Relaxed structures: Al4As3Sb

One point defect at a time was put into strained Al4As3Sb: Sb interstitial; H interstitial. The perfect cell has 32 atoms. Its lattice was held, and the atoms relaxed.

A neutral Sb interstitial in Al4As3Sb (Cm), under +1.2% of biaxial strain in the (10-10) plane (on the ordered crystal's own axes), 32-atom cell, relaxed in PBEsol (VASP):
33
Lattice="-0.0234 -4.1495 7.0495 0.0234 -4.1495 -7.0495 13.5441 0 4.6549" pbc="T T T"
As 4.136 -4.179 -4.75
Al 0.096 -2.115 -3.504
As 11.201 -4.273 -2.398
As 0.875 -4.181 -2.368
Al 3.316 -4.159 -2.427
As 4.012 -6.208 -1.235
As 4.056 -2.107 -1.206
Al 6.473 -2.251 -1.047
Al 6.427 -6.084 -0.885
Al 0.156 -4.181 0.005
Al 10.548 -4.181 -0.026
Sb 7.874 -4.123 0.042
Al 0.098 -0.057 0.009
As 0.816 -6.266 1.175
Al 3.264 -6.274 1.151
As 11.191 -6.273 1.152
As 11.182 -2.153 1.227
As 0.885 -2.112 1.178
Al 3.331 -2.089 1.178
Al 6.15 -7.11 1.58
Al 6.533 -4.357 2.25
As 4.08 -4.187 2.294
Al 0.097 -2.115 3.534
Al 10.504 -6.287 3.55
Al 10.309 -2.253 3.595
Sb 7.598 -2.367 3.738
Sb 7.845 -6.065 3.802
As 0.868 -4.193 4.697
Al 3.331 -4.152 4.653
As 11.279 -4.238 4.729
Sb 7.805 -4.195 6.36
Al 10.431 -4.239 7.08
Sb 8.324 -4.3 9.249

A neutral H interstitial in Al4As3Sb (Cm), under +1.2% of biaxial strain in the (10-10) plane (on the ordered crystal's own axes), 32-atom cell, relaxed in PBEsol (VASP):
33
Lattice="-0.0234 -4.1495 7.0495 0.0234 -4.1495 -7.0495 13.5441 0 4.6549" pbc="T T T"
As 4.196 -4.159 -4.696
Al 6.657 -4.159 -4.592
H 7.543 -4.157 -3.173
As 11.133 -4.159 -2.455
As 0.916 -4.159 -2.364
Al 3.391 -4.159 -2.344
As 4.173 -6.254 -1.209
As 4.173 -2.064 -1.209
Sb 7.707 -4.159 -0.291
Al 10.382 -4.159 -0.079
Al 0.122 -4.159 -0.002
As 0.877 -6.26 1.137
Al 3.353 -6.263 1.144
As 11.18 -6.214 1.103
As 0.877 -2.057 1.137
Al 3.352 -2.054 1.144
As 11.18 -2.103 1.103
Al 6.503 -4.159 2.005
As 4.072 -4.159 2.277
Sb 7.685 -5.969 3.448
Sb 7.685 -2.348 3.447
Al 0.094 -6.25 3.504
Al 10.371 -6.195 3.457
Al 0.094 -2.068 3.504
Al 10.371 -2.123 3.457
As 0.864 -4.159 4.648
Al 3.341 -4.159 4.67
As 11.188 -4.159 4.651
Al 6.621 -6.114 5.835
Al 6.621 -2.203 5.835
Al 0.034 -4.159 6.999
Al 10.405 -4.159 7.015
Sb 7.731 -4.158 7.171
